Relaxed structures: Sc12CuIn3

In Sc12CuIn3, one In atom in 6 (site 1 of 2) was replaced by Cd or Pb. All runs used one cell of 32 atoms, in which the atoms and the lattice relaxed.

Sc12CuIn3 (P4/mmm), spin-polarized, relaxed in PBEsol:
{"group": "P4/mmm", "cell": {"a": 4.442, "c": 17.493}, "sites": [["Cu", "1c", 0.5, 0.5, 0], ["In", "1d", 0.5, 0.5, 0.5], ["In", "2h", 0.5, 0.5, 0.2434], ["Sc", "1a", 0, 0, 0], ["Sc", "1b", 0, 0, 0.5], ["Sc", "2g", 0, 0, 0.2429], ["Sc", "4i", 0, 0.5, 0.1139], ["Sc", "4i", 0, 0.5, 0.3719]]}

Sc12CuIn3 (P4/mmm), spin-polarized, relaxed in r2SCAN (doubtful):
{"group": "P4/mmm", "cell": {"a": 4.505, "c": 17.691}, "sites": [["Cu", "1c", 0.5, 0.5, 0], ["In", "1d", 0.5, 0.5, 0.5], ["In", "2h", 0.5, 0.5, 0.2431], ["Sc", "1a", 0, 0, 0], ["Sc", "1b", 0, 0, 0.5], ["Sc", "2g", 0, 0, 0.2428], ["Sc", "4i", 0, 0.5, 0.1144], ["Sc", "4i", 0, 0.5, 0.3718]]}

Cd substituting for In (site 1 of 2) in Sc12CuIn3 (P4/mmm), 1 in 6, spin-polarized, relaxed in PBEsol:
{"group": "I4/mmm", "cell": {"a": 6.277, "c": 34.992}, "sites": [["Cd", "2b", 0, 0, 0.5], ["Cu", "4e", 0, 0, 0.2499], ["In", "2a", 0, 0, 0], ["In", "4e", 0, 0, 0.128], ["In", "4e", 0, 0, 0.3719], ["Sc", "4c", 0, 0.5, 0], ["Sc", "4d", 0, 0.5, 0.25], ["Sc", "8g", 0, 0.5, 0.1284], ["Sc", "16m", 0.2497, 0.2497, 0.4361], ["Sc", "16m", 0.25, 0.25, 0.193]]}

Cd substituting for In (site 1 of 2) in Sc12CuIn3 (P4/mmm), 1 in 6, spin-polarized, relaxed in r2SCAN (doubtful):
{"group": "I4/mmm", "cell": {"a": 6.369, "c": 35.383}, "sites": [["Cd", "2b", 0, 0, 0.5], ["Cu", "4e", 0, 0, 0.2499], ["In", "2a", 0, 0, 0], ["In", "4e", 0, 0, 0.1281], ["In", "4e", 0, 0, 0.3717], ["Sc", "4c", 0, 0.5, 0], ["Sc", "4d", 0, 0.5, 0.25], ["Sc", "8g", 0, 0.5, 0.1285], ["Sc", "16m", 0.2498, 0.2498, 0.436], ["Sc", "16m", 0.25, 0.25, 0.1928]]}

Pb substituting for In (site 1 of 2) in Sc12CuIn3 (P4/mmm), 1 in 6, spin-polarized, relaxed in PBEsol:
{"group": "I4/mmm", "cell": {"a": 6.292, "c": 34.989}, "sites": [["Cu", "4e", 0, 0, 0.2501], ["In", "2a", 0, 0, 0], ["In", "4e", 0, 0, 0.1288], ["In", "4e", 0, 0, 0.3714], ["Pb", "2b", 0, 0, 0.5], ["Sc", "4c", 0, 0.5, 0], ["Sc", "4d", 0, 0.5, 0.25], ["Sc", "8g", 0, 0.5, 0.1288], ["Sc", "16m", 0.2486, 0.2486, 0.0646], ["Sc", "16m", 0.2499, 0.2499, 0.3068]]}

Pb substituting for In (site 1 of 2) in Sc12CuIn3 (P4/mmm), 1 in 6, spin-polarized, relaxed in r2SCAN (doubtful):
{"group": "I4/mmm", "cell": {"a": 6.378, "c": 35.407}, "sites": [["Cu", "4e", 0, 0, 0.2501], ["In", "2a", 0, 0, 0], ["In", "4e", 0, 0, 0.1289], ["In", "4e", 0, 0, 0.3713], ["Pb", "2b", 0, 0, 0.5], ["Sc", "4c", 0, 0.5, 0], ["Sc", "4d", 0, 0.5, 0.25], ["Sc", "8g", 0, 0.5, 0.1288], ["Sc", "16m", 0.2485, 0.2485, 0.0646], ["Sc", "16m", 0.25, 0.25, 0.307]]}
